Relaxed structures: ZrTaWN3

Hydrostatic pressure was applied to ZrTaWN3. The atoms and the lattice relaxed at each pressure.

ZrTaWN3 (P3m1), unstable to distortion according to a learned potential, relaxed in r2SCAN (VASP):
{"group": "P3m1", "cell": {"a": 3.14, "c": 7.674}, "sites": [["N", "1a", 0, 0, 0.3438], ["N", "1b", "1/3", "2/3", 0.9869], ["N", "1c", "2/3", "1/3", 0.6658], ["Ta", "1b", "1/3", "2/3", 0.501], ["W", "1a", 0, 0, 0.8353], ["Zr", "1c", "2/3", "1/3", 0.1672]]}

ZrTaWN3 (P3m1), unstable to distortion according to a learned potential, relaxed in PBEsol (GPAW):
{"group": "P3m1", "cell": {"a": 3.115, "c": 7.615}, "sites": [["N", "1a", 0, 0, 0.3423], ["N", "1b", "1/3", "2/3", 0.9869], ["N", "1c", "2/3", "1/3", 0.6682], ["Ta", "1b", "1/3", "2/3", 0.5012], ["W", "1a", 0, 0, 0.8349], ["Zr", "1c", "2/3", "1/3", 0.1666]]}

ZrTaWN3 (P3m1), unstable to distortion according to a learned potential, relaxed in PBE (CP2K):
{"group": "P3m1", "cell": {"a": 3.142, "c": 7.634}, "sites": [["N", "1a", 0, 0, 0.3477], ["N", "1b", "1/3", "2/3", 0.9827], ["N", "1c", "2/3", "1/3", 0.6666], ["Ta", "1b", "1/3", "2/3", 0.504], ["W", "1a", 0, 0, 0.8315], ["Zr", "1c", "2/3", "1/3", 0.1674]]}

ZrTaWN3 (P3m1), at 5 GPa, relaxed in r2SCAN (VASP):
{"group": "P3m1", "cell": {"a": 3.123, "c": 7.639}, "sites": [["N", "1a", 0, 0, 0.3436], ["N", "1b", "1/3", "2/3", 0.9873], ["N", "1c", "2/3", "1/3", 0.6661], ["Ta", "1b", "1/3", "2/3", 0.5009], ["W", "1a", 0, 0, 0.835], ["Zr", "1c", "2/3", "1/3", 0.1672]]}

ZrTaWN3 (P3m1), at 5 GPa, relaxed in PBEsol (GPAW):
{"group": "P3m1", "cell": {"a": 3.099, "c": 7.581}, "sites": [["N", "1a", 0, 0, 0.342], ["N", "1b", "1/3", "2/3", 0.9872], ["N", "1c", "2/3", "1/3", 0.6684], ["Ta", "1b", "1/3", "2/3", 0.5013], ["W", "1a", 0, 0, 0.8344], ["Zr", "1c", "2/3", "1/3", 0.1666]]}

ZrTaWN3 (P3m1), at 10 GPa, relaxed in r2SCAN (VASP):
{"group": "P3m1", "cell": {"a": 3.108, "c": 7.608}, "sites": [["N", "1a", 0, 0, 0.3433], ["N", "1b", "1/3", "2/3", 0.9877], ["N", "1c", "2/3", "1/3", 0.6664], ["Ta", "1b", "1/3", "2/3", 0.5008], ["W", "1a", 0, 0, 0.8348], ["Zr", "1c", "2/3", "1/3", 0.1672]]}

ZrTaWN3 (P3m1), at 10 GPa, relaxed in PBEsol (GPAW):
{"group": "P3m1", "cell": {"a": 3.084, "c": 7.55}, "sites": [["N", "1a", 0, 0, 0.3419], ["N", "1b", "1/3", "2/3", 0.9875], ["N", "1c", "2/3", "1/3", 0.6685], ["Ta", "1b", "1/3", "2/3", 0.5011], ["W", "1a", 0, 0, 0.8343], ["Zr", "1c", "2/3", "1/3", 0.1666]]}

ZrTaWN3 (P3m1), at 20 GPa, relaxed in r2SCAN (VASP):
{"group": "P3m1", "cell": {"a": 3.08, "c": 7.549}, "sites": [["N", "1a", 0, 0, 0.3428], ["N", "1b", "1/3", "2/3", 0.9882], ["N", "1c", "2/3", "1/3", 0.6667], ["Ta", "1b", "1/3", "2/3", 0.5006], ["W", "1a", 0, 0, 0.8345], ["Zr", "1c", "2/3", "1/3", 0.1671]]}

ZrTaWN3 (P3m1), at 20 GPa, relaxed in PBEsol (GPAW):
{"group": "P3m1", "cell": {"a": 3.057, "c": 7.494}, "sites": [["N", "1a", 0, 0, 0.3414], ["N", "1b", "1/3", "2/3", 0.9882], ["N", "1c", "2/3", "1/3", 0.6687], ["Ta", "1b", "1/3", "2/3", 0.5009], ["W", "1a", 0, 0, 0.8343], ["Zr", "1c", "2/3", "1/3", 0.1666]]}

ZrTaWN3 (P3m1), at 20 GPa, relaxed in PBE (CP2K):
{"group": "P3m1", "cell": {"a": 3.081, "c": 7.501}, "sites": [["N", "1a", 0, 0, 0.3465], ["N", "1b", "1/3", "2/3", 0.9843], ["N", "1c", "2/3", "1/3", 0.6672], ["Ta", "1b", "1/3", "2/3", 0.5035], ["W", "1a", 0, 0, 0.8313], ["Zr", "1c", "2/3", "1/3", 0.1672]]}
